Hexagonal KBe3NiF9 from first principles

The starting structure is that of RbBe3ZnF9 (P-6c2), with Zn replaced by Ni, and Rb replaced by K.

VASP relaxed the atoms and the lattice in PBE+U, with PBE PAW potentials (Be, F, K_sv, Ni_pv), a 520 eV cutoff, Gaussian smearing of 0.05 eV, U = 6.2 eV on Ni d and 4×4×3 k-points along the computed cell's own vectors. r2SCAN was run once at that geometry, with no U, from the same starting spins. The spins are collinear and spin–orbit coupling is left out, so no moment has an orbital part. An atom's moment is the part within a sphere round it, so the atoms' moments needn't add up to the cell's. In a test, such moments on V to Ni lay typically 0.2 to 0.4 μB from measured ordered moments. In a test, a search of spin orders like the one below ended with antiparallel spins for three in four known antiferromagnets, and with parallel ones for seven in eight ferromagnets.

Computing times, on virtual CPUs of a shared Intel Xeon server
Method | k-points | Work | Runs | Total CPU time
PBE+U (VASP) | 4×4×3 | 1 cell of 28 atoms, relaxed | 3 | 58 min
r2SCAN (VASP) | 4×4×3 | 1 cell of 28 atoms, fixed geometry | 1 | 50 min
A total includes any relaxation, mostly from another method's geometry, and further runs for band edges, spin states, other properties or references, whose cells and meshes can differ.

The PBE+U formation energy is against the pure elements, each relaxed by the same method but with no U on Ni. It includes the fitted corrections of Wang et al. (2021) that the Materials Project uses: −0.462 eV for each F and −2.541 eV for each Ni. In a test on known compounds, such values lay typically 0.05 eV per atom from measured enthalpies, and over 0.18 in one case of ten. It doesn't show whether the crystal is stable against other compounds.

The crystal is hexagonal (P-6c2). Its 28-atom cell in POSCAR format:
KBe3NiF9
1.0
6.6445 0 0
-3.3223 5.7543 0
0 0 9.7094
Be F K Ni
6 18 2 2
Direct
0.5503 0.6048 0.25
0.5503 0.9455 0.75
0.0545 0.6048 0.75
0.3952 0.4497 0.75
0.3952 0.9455 0.25
0.0545 0.4497 0.25
0.413 0.33 0.6177
0.9171 0.587 0.6177
0.67 0.0829 0.6177
0.67 0.587 0.3823
0.5768 0.8574 0.25
0.2807 0.4232 0.25
0.1426 0.7193 0.25
0.1426 0.4232 0.75
0.2807 0.8574 0.75
0.5768 0.7193 0.75
0.67 0.587 0.1177
0.9171 0.33 0.3823
0.413 0.0829 0.3823
0.413 0.0829 0.1177
0.9171 0.33 0.1177
0.413 0.33 0.8823
0.9171 0.587 0.8823
0.67 0.0829 0.8823
0 0 0.5
0 0 0
0.6667 0.3333 0.5
0.6667 0.3333 0

Spin moments in μB, in the same order of atoms:
PBE+U: 0.00 0.00 0.00 0.00 0.00 0.00 0.02 0.02 0.02 0.02 0.00 0.00 0.00 0.00 0.00 0.00 0.02 0.02 0.02 0.02 0.02 0.02 0.02 0.02 0.00 0.00 1.86 1.86
r2SCAN: 0.00 0.00 0.00 0.00 0.00 0.00 0.03 0.03 0.03 0.03 0.00 0.00 0.00 0.00 0.00 0.00 0.03 0.03 0.03 0.03 0.03 0.03 0.03 0.03 0.00 0.00 1.79 1.79

Net spin moment of the 28-atom cell: PBE+U gives 4.00 μB, r2SCAN gives 4.00 μB
Formation energy: PBE+U gives −3.274 eV/atom
Volume: PBE+U gives 13.26 Å³ per atom

In PBE+U the state given has parallel spins, and a gap at the computed k-points. Its spins started with sizes of 3 μB on Ni. The crystal was first relaxed from a start with parallel spins, and one other pattern of signs was then tried at that geometry. The first state is the one given. The other had antiparallel spins that cancel, and lay within 1 meV per atom of Ni of it, above or below. So small a difference leaves the true order open. The relaxation kept the symmetry of the atoms and their starting spins. Any distortions of under 0.02 Å were then averaged out.